Relaxed structures: La5V2O12

In La5V2O12, the spins of the V atoms were started parallel, alternating in sign from one plane of V to the next, or absent. Indices refer to the conventional cell of the ordered crystal (C2/m). The atoms, the lattice and the sizes of the moments relaxed in each state.

La5V2O12 (C2/m), spins ferromagnetic, unstable to distortion according to a learned potential, relaxed in PBEsol (Quantum ESPRESSO):
{"group": "C2/m", "cell": {"a": 12.688, "b": 5.903, "c": 7.735, "beta": 107.43}, "sites": [["La", "2a", 0, 0, 0], ["La", "4i", 0.1869, 0.5, 0.8536], ["La", "4i", 0.1886, 0.5, 0.3345], ["O", "4i", 0.0009, 0.5, 0.3363], ["O", "4i", 0.0012, 0, 0.6738], ["O", "8j", 0.1515, 0.2537, 0.5736], ["O", "8j", 0.1558, 0.2494, 0.0809], ["V", "4h", 0, 0.2286, 0.5]]}

La5V2O12 (started in C2/m), spins alternating (110) planes, relaxed in r2SCAN (VASP):
{"group": "C2", "cell": {"a": 12.694, "b": 6.064, "c": 7.763, "beta": 107.47}, "sites": [["La", "2a", 0, 0.0009, 0], ["La", "4c", 0.1878, 0.499, 0.8552], ["La", "4c", 0.1912, 0.5011, 0.335], ["O", "4c", 0.0011, 0.5041, 0.3344], ["O", "4c", 0.0016, 0.017, 0.6739], ["O", "4c", 0.1502, 0.2601, 0.5727], ["O", "4c", 0.151, 0.7501, 0.5731], ["O", "4c", 0.1554, 0.7513, 0.0807], ["O", "4c", 0.1557, 0.25, 0.0815], ["V", "2b", 0, 0.2011, 0.5], ["V", "2b", 0, 0.7323, 0.5]]}

La5V2O12 (started in C2/m), spins alternating (110) planes, relaxed in PBEsol (Quantum ESPRESSO):
{"group": "C2", "cell": {"a": 12.638, "b": 5.987, "c": 7.722, "beta": 107.47}, "sites": [["La", "2a", 0, 0.0004, 0], ["La", "4c", 0.1877, 0.5006, 0.8544], ["La", "4c", 0.1904, 0.5024, 0.3352], ["O", "4c", 0.0011, 0.5084, 0.3348], ["O", "4c", 0.0015, 0.0085, 0.6767], ["O", "4c", 0.1499, 0.2588, 0.5726], ["O", "4c", 0.1517, 0.7514, 0.5734], ["O", "4c", 0.1558, 0.251, 0.0816], ["O", "4c", 0.1562, 0.7518, 0.0812], ["V", "2b", 0, 0.1965, 0.5], ["V", "2b", 0, 0.7374, 0.5]]}

La5V2O12 (C2/m), no spin, relaxed in r2SCAN (VASP):
{"group": "C2/m", "cell": {"a": 12.767, "b": 5.935, "c": 7.785, "beta": 107.42}, "sites": [["La", "2a", 0, 0, 0], ["La", "4i", 0.1868, 0.5, 0.8542], ["La", "4i", 0.1892, 0.5, 0.334], ["O", "4i", 0.0011, 0.5, 0.3339], ["O", "4i", 0.0013, 0, 0.6715], ["O", "8j", 0.1506, 0.255, 0.5731], ["O", "8j", 0.1557, 0.2493, 0.0811], ["V", "4h", 0, 0.2308, 0.5]]}

La5V2O12 (C2/m), no spin, relaxed in PBEsol (Quantum ESPRESSO):
{"group": "C2/m", "cell": {"a": 12.699, "b": 5.889, "c": 7.735, "beta": 107.39}, "sites": [["La", "2a", 0, 0, 0], ["La", "4i", 0.1869, 0.5, 0.8538], ["La", "4i", 0.1889, 0.5, 0.3344], ["O", "4i", 0.0011, 0.5, 0.3336], ["O", "4i", 0.0011, 0, 0.6727], ["O", "8j", 0.1512, 0.2548, 0.5736], ["O", "8j", 0.1559, 0.2492, 0.0811], ["V", "4h", 0, 0.2304, 0.5]]}
